In2AlPSb2 (F222)

The starting structure is that of InSb (I-4m2), with 1/3 of the In replaced by Al and 1/3 of the Sb replaced by P in one ordered arrangement.

Method
We optimised the atoms and lattice with plane-wave PBEsol in VASP, keeping the symmetry. We then ran the hybrid HSE06 (VASP) on the result. For comparison we relaxed it with the machine-learned potential PET-OMAD-S.

Computing times, on virtual CPUs of a shared Intel Xeon server
Method | k-points | One run
PBEsol (VASP) | 13×13×13 | 2.9 min on 4 CPUs
r2SCAN (VASP) | 13×13×13 | 4.5 min on 8 CPUs
OFR2 (VASP) | 13×13×13 | 2.6 min on 8 CPUs
HSE06 (VASP) | 10×10×10 | 1.7 h on 16 CPUs
PET-OMAD-S | n/a | under 1 s on 1 CPU
One run is the wall time to compute the 6-atom cell from scratch, at fixed geometry with those k-points, plus any analysis of its bands, orbitals and charges, which differs between methods. HSE06 (VASP) takes its exact exchange from every second k-point along each axis.

A machine-learned potential finds that this structure, once disturbed, distorts and gains at least 36 meV per atom. The formation energy's elemental references include orthorhombic P. HSE06 tends to make a metal's bands too wide and its moments too large, so a GGA is often nearer to measurement. The density of states is a broadened average over interpolated bands, and can be 20% or more from the value at the Fermi level itself.

Structure
The crystal is orthorhombic (F222). Its primitive cell in JSON:
{"lattice_angstrom": [[3.1111, 0.0, 0.0], [-1.5555, -3.8398, 0.0], [-1.5555, 0.0, -11.6865]], "species": ["Al", "P", "In", "In", "Sb", "Sb"], "fractional": [[0.25, 0.5, 0.5], [0.5, 0.0, 0.0], [0.5745, 0.5, 0.1491], [0.9255, 0.5, 0.8509], [0.171, 0.0, 0.342], [0.829, 0.0, 0.658]]}

Properties
Formation energy (eV/atom): PBEsol gives 0.054, PET-OMAD-S gives 0.044
Volume per atom (Å³): PBEsol gives 23.27, PET-OMAD-S gives 23.25
Density of states at E_F (states/eV per atom): PBEsol gives 0.41, HSE06 gives 0.32

It has no band gap in PBEsol. It has none in HSE06 either.

Stability
At 0 K, PET-OMAD-S finds a vibration that is very soft or unstable. In PBEsol it is unstable against its elements.